Crystal record: PbPt3Se4Te4 (P3m1)

PbPt3Se4Te4 was modelled from SnPt3Se4Te4 (P3m1; itself made from PtSe2 by substitution) by replacing Sn by Pb.

How was it computed?
VASP relaxed the cell in PBE+D3(BJ), with PBE PAW potentials (Se, Te, Pt, Pb_d), a 450 eV cutoff, Gaussian smearing of 0.1 eV.

Computing times, on virtual CPUs of a shared server
Method | k-points | One run
PBE+D3(BJ) (VASP) | 9×9×2 | 9.3 min on 1 CPU
One run is the wall time to compute the 12-atom cell from scratch, at fixed geometry with those k-points, plus any analysis of its bands, orbitals and charges, which differs between methods.

The density of states is a broadened average over interpolated bands, and can be 20% or more from the value at the Fermi level itself.

Where are the atoms?
The crystal is trigonal (P3m1). Its primitive cell in POSCAR format:
PbPt3Se4Te4
1.0
1.9474 -3.373 0
1.9474 3.373 0
0 0 21.3994
Se Pb Te Pt
4 1 4 3
Direct
0.6667 0.3333 0.3354
0.3333 0.6667 0.6685
0.6667 0.3333 0.5662
0.6667 0.3333 0.7825
0 0 0.9917
0.3333 0.6667 0.2094
0.6667 0.3333 0.1011
0.3333 0.6667 0.4422
0.3333 0.6667 0.8935
0 0 0.2775
0 0 0.5072
0 0 0.7248

What does the calculation predict?
Property | PBE+D3(BJ)
Formation energy (eV/atom) | −0.271
Volume per atom (Å³) | 23.43
Density of states within 0.4 eV of E_F (states/eV per atom) | 0.39

It has no band gap in PBE+D3(BJ), and the states at the Fermi level are mainly Te p and Se p. Local-orbital optB88-vdW in the program CP2K disagrees on the volume per atom, giving 25.93 Å³.